Mg2ZrRh4In (P4/mmm)

This crystal was built from Mg2TiRh4In (P4/mmm) by replacing Ti by Zr.

How was it computed?
Our DFT code relaxed the cell in r2SCAN, with our DFT code's soft PAW datasets, plane waves to 500 eV, Gaussian smearing of 0.1 eV. A copy was also relaxed with PBEsol (our DFT code) and the machine-learned potential PET-OMat-S.

Computing times, on virtual CPUs of a shared AMD EPYC server
Method | k-points | One run
r2SCAN (our DFT code) | 8×8×6 | 64 s on 1 CPU
PBEsol (our DFT code) | 8×8×6 | 40 s on 1 CPU
SCAN+rVV10 (VASP) | 8×8×6 | not given
LAK (VASP) | 8×8×6 | not given
HSE06 (our DFT code) | 7×7×5 | 48 s on 6 CPUs
PET-OMat-S | n/a | under 1 s on 1 CPU
One run is the wall time to compute the 8-atom cell from scratch, at fixed geometry with those k-points, plus any analysis of its bands, orbitals and charges, which differs between methods.

The resistivity is only the part that phonons cause in a perfect, ordered crystal, by the Boltzmann equation with harmonic phonons and no thermal expansion. In tests, half of 74 compounds measured 1.1 to 2 times r2SCAN's value, or 1.2 to 2.1 times PBEsol's, in part from their defects. A quarter measured more, carbides often several times as much, and a few about a third less than was computed. The mean over directions is the inverse of the mean conductivity, and is near a polycrystal's value.

Where are the atoms?
The crystal is tetragonal, P4/mmm (No. 123), with a = 4.455 Å, c = 6.372 Å. Its sites are Mg 1a (0, 0, 0), 1d (1/2, 1/2, 1/2); Zr 1b (0, 0, 1/2); Rh 4i (0, 1/2, 0.251); In 1c (1/2, 1/2, 0).

What does the calculation predict?
Property | Method and value
Formation energy (eV/atom) | r2SCAN gives −0.755, PBEsol gives −0.675, PET-OMat-S gives −0.679
Volume per atom (Å³) | r2SCAN gives 15.81, PBEsol gives 15.58, PET-OMat-S gives 16.22
Resistivity from phonons at 300 K (mean over directions), in μΩ cm | r2SCAN gives 6.50, PBEsol gives 6.99
Bulk modulus (GPa) | PBEsol gives 160, PET-OMat-S gives 140

It has no band gap in r2SCAN. It has none in HSE06 either.

What is known of its stability?
At 0 K, r2SCAN finds no imaginary vibration in a supercell of 144 atoms.